Relaxed structures: Ge5Si7

The amount of P in Ge5Si7 was varied, by putting it in place of one Si atom (next to 2 Ge and 2 Si) in cells of 24 and 12 atoms. In each cell the atoms and the lattice relaxed.

P substituting for Si (next to 2 Ge and 2 Si) in Ge5Si7 (R3), 7.14% P, relaxed in PBEsol (GPAW):
24
Lattice="-3.3809 -5.8749 -0.0029 3.3722 -5.8699 0.0031 -3.3667 -1.9603 12.7783" pbc="T T T"
Si -2.221 -7.822 0.411
Si 1.109 -5.908 0.387
Si -2.281 -3.89 0.437
Si 1.13 -5.882 2.748
Si -2.249 -7.82 2.78
Si -2.263 -3.918 2.8
Ge 0.013 -3.924 3.543
Ge 0.005 -7.814 3.58
Ge -3.391 -5.877 3.611
Ge -0.005 -7.84 6.04
Si -3.396 -5.876 6.033
Ge 0.002 -3.901 6.006
P -2.211 -11.737 6.802
Si -2.288 -7.787 6.834
Si -2.272 -3.971 6.825
Si -2.235 -11.74 9.125
Si -2.258 -7.831 9.171
Si -2.239 -3.931 9.161
Ge 0.013 -7.829 9.912
Ge -3.369 -9.797 9.968
Ge -3.369 -5.873 9.957
Si -3.367 -9.803 12.402
Ge 0.019 -7.819 12.384
Ge -3.38 -5.87 12.422

P substituting for Si (next to 2 Ge and 2 Si) in Ge5Si7 (R3), 14.3% P, relaxed in PBEsol (GPAW):
12
Lattice="3.3767 5.8927 0.0031 -3.3715 5.8896 -0.0077 0.0084 -3.9299 6.3566" pbc="T T T"
P -2.204 3.939 0.406
Si 1.104 5.837 0.403
Si 1.082 2.011 0.464
Si -2.222 3.932 2.727
Si 1.139 5.875 2.738
Si 1.118 1.963 2.8
Ge 0.018 3.94 3.549
Ge 0.032 7.848 3.489
Ge 0.001 -0.013 3.569
Si -0.007 -0.017 5.997
Ge -0.004 3.919 6.013
Ge 0.026 7.88 5.959
